Relaxed structures: CrGaS2Br2

In CrGaS2Br2, every Br atom was replaced by Cl or I. Each began in the structure of CrGaS2Br2, and the atoms and the lattice relaxed within its symmetry.

CrGaS2Cl2 (Pmm2), held on the lattice of CrGaS2Br2, spin-polarized, relaxed in rev-vdW-DF2 (VASP):
{"group": "Pmm2", "cell": {"a": 3.551, "b": 4.819, "c": 7.965}, "sites": [["Cl", "1a", 0, 0, 0.6597], ["Cl", "1d", 0.5, 0.5, 0.3312], ["Cr", "1b", 0, 0.5, 0.1307], ["Ga", "1c", 0.5, 0, 0.8701], ["S", "1a", 0, 0, 0.0815], ["S", "1d", 0.5, 0.5, 0.9268]]}
